Computed properties of BiGaPSb (Pmm2)

BiGaPSb was modelled from InGaPAs (Pmm2; itself made from GaAs by substitution) by replacing As by Sb, then replacing In by Bi.

How was it computed?
PBEsol: plane-wave DFT (VASP), gave the structure
PET-OMAD-S: machine-learned potential, relaxed for itself
LDA: plane-wave DFT (GPAW), relaxed for itself

Computing times, on virtual CPUs of a shared server
Method | k-points | One run
PBEsol (VASP) | 8×9×6 | not given
LDA (GPAW) | 8×9×6 | 2.1 min on 2 CPUs
rSCAN (VASP) | 8×9×6 | not given
PET-OMAD-S | n/a | under 1 s on 1 CPU
One run is the wall time to compute the 4-atom cell from scratch, at fixed geometry with those k-points, plus any analysis of its bands, orbitals and charges, which differs between methods.

The cell's proportions changed by 56% as it relaxed. The density of states is a broadened average over interpolated bands, and can be 20% or more from the value at the Fermi level itself. The formation energy's elemental references include orthorhombic P. The Fermi velocity is from interpolated bands, which at times puts it 10 to 20% too low.

Where are the atoms?
The crystal is orthorhombic, Pmm2 (No. 25), with a = 4.068 Å, b = 5.390 Å, c = 4.888 Å. Its sites are P 1c (1/2, 0, 0.719); Ga 1a (0, 0, 0.988); Sb 1b (0, 1/2, 0.181); Bi 1d (1/2, 1/2, 0.612).

What does the calculation predict?
Property | Method and value
Formation energy (eV/atom) | PBEsol gives 0.101, PET-OMAD-S gives 0.083
Volume per atom (Å³) | PBEsol gives 26.80, PET-OMAD-S gives 26.97, LDA gives 25.96
Bulk modulus (GPa) | PET-OMAD-S gives 42
Density of states at E_F (states/eV per atom) | PBEsol gives 0.38, LDA gives 0.37
Highest phonon at Γ (cm⁻¹) | PBEsol gives 282, PET-OMAD-S gives 295
Mean Fermi velocity (10⁵ m/s) | PBEsol gives 5.3, LDA gives 5.7

It has no band gap in PBEsol.

What is known of its stability?
At 0 K, PBEsol finds no imaginary vibration at the zone centre. In PBEsol it is unstable against its elements.